Relaxed structures: CdSnO3

In CdSnO3, a fraction x of the Cd atoms was replaced by Mg. Every composition used one cell of 10 atoms with 2 of these sites, and the atoms and the lattice relaxed.

CdSnO3 (C2/m), relaxed in PBE (VASP):
{"group": "C2/m", "cell": {"a": 12.151, "b": 3.301, "c": 7.551, "beta": 107.28}, "sites": [["Cd", "4i", 0.1347, 0.5, 0.3579], ["O", "4i", 0.0461, 0.5, 0.8061], ["O", "4i", 0.1666, 0, 0.568], ["O", "4i", 0.2146, 0, 0.1204], ["Sn", "4i", 0.1545, 0, 0.8294]]}

CdSnO3 (C2/m), relaxed in LDA (SIESTA):
{"group": "C2/m", "cell": {"a": 12.063, "b": 3.263, "c": 7.052, "beta": 107.17}, "sites": [["Cd", "4i", 0.1402, 0.5, 0.3375], ["O", "4i", 0.0427, 0.5, 0.825], ["O", "4i", 0.1582, 0, 0.5506], ["O", "4i", 0.218, 0, 0.1328], ["Sn", "4i", 0.146, 0, 0.8262]]}

MgCdSn2O6 (Cm), relaxed in LDA (SIESTA):
{"group": "Cm", "cell": {"a": 11.657, "b": 3.23, "c": 6.95, "beta": 105.97}, "sites": [["Cd", "2a", 0.3622, 0, 0.6506], ["Mg", "2a", 0.1431, 0.5, 0.3616], ["O", "2a", 0.0423, 0.5, 0.8303], ["O", "2a", 0.144, 0, 0.533], ["O", "2a", 0.219, 0, 0.1304], ["O", "2a", 0.2882, 0.5, 0.8598], ["O", "2a", 0.3257, 0.5, 0.4391], ["O", "2a", 0.47, 0, 0.2], ["Sn", "2a", 0.1475, 0, 0.823], ["Sn", "2a", 0.358, 0.5, 0.1721]]}

MgSnO3 (C2/m), relaxed in PBE (VASP):
{"group": "C2/m", "cell": {"a": 11.572, "b": 3.22, "c": 6.922, "beta": 107.59}, "sites": [["Mg", "4i", 0.1481, 0.5, 0.3606], ["O", "4i", 0.0286, 0.5, 0.7938], ["O", "4i", 0.1598, 0, 0.538], ["O", "4i", 0.2118, 0, 0.1346], ["Sn", "4i", 0.1412, 0, 0.8179]]}
